Relaxed structures: PbPdO2

A uniaxial stress strained PbPdO2 along [001]. Positive strain is tensile. The atoms and the rest of the lattice relaxed, so that the only stress is the imposed one.

PbPdO2 (Imma), relaxed in PBE (Quantum ESPRESSO):
{"group": "Imma", "cell": {"a": 5.523, "b": 9.593, "c": 4.776}, "sites": [["O", "8g", 0.25, 0.0997, 0.25], ["Pb", "4e", 0, 0.25, 0.9788], ["Pd", "4b", 0, 0, 0.5]]}

PbPdO2 (Imma), -0.75% uniaxial strain along [001], relaxed in PBE (Quantum ESPRESSO):
{"group": "Imma", "cell": {"a": 5.53, "b": 9.628, "c": 4.74}, "sites": [["O", "8g", 0.25, 0.1001, 0.25], ["Pb", "4e", 0, 0.25, 0.9773], ["Pd", "4b", 0, 0, 0.5]]}

PbPdO2 (Imma), +0.75% uniaxial strain along [001], relaxed in PBE (Quantum ESPRESSO):
{"group": "Imma", "cell": {"a": 5.517, "b": 9.558, "c": 4.811}, "sites": [["O", "8g", 0.25, 0.0992, 0.25], ["Pb", "4e", 0, 0.25, 0.9802], ["Pd", "4b", 0, 0, 0.5]]}

PbPdO2 (Imma), +1.5% uniaxial strain along [001], relaxed in PBE (Quantum ESPRESSO):
{"group": "Imma", "cell": {"a": 5.51, "b": 9.523, "c": 4.847}, "sites": [["O", "8g", 0.25, 0.0987, 0.25], ["Pb", "4e", 0, 0.25, 0.9817], ["Pd", "4b", 0, 0, 0.5]]}

PbPdO2 (Imma), +1.5% uniaxial strain along [001], other dimensions held, relaxed in PBE (Quantum ESPRESSO):
{"group": "Imma", "cell": {"a": 5.523, "b": 9.593, "c": 4.847}, "sites": [["O", "8g", 0.25, 0.0986, 0.25], ["Pb", "4e", 0, 0.25, 0.9833], ["Pd", "4b", 0, 0, 0.5]]}
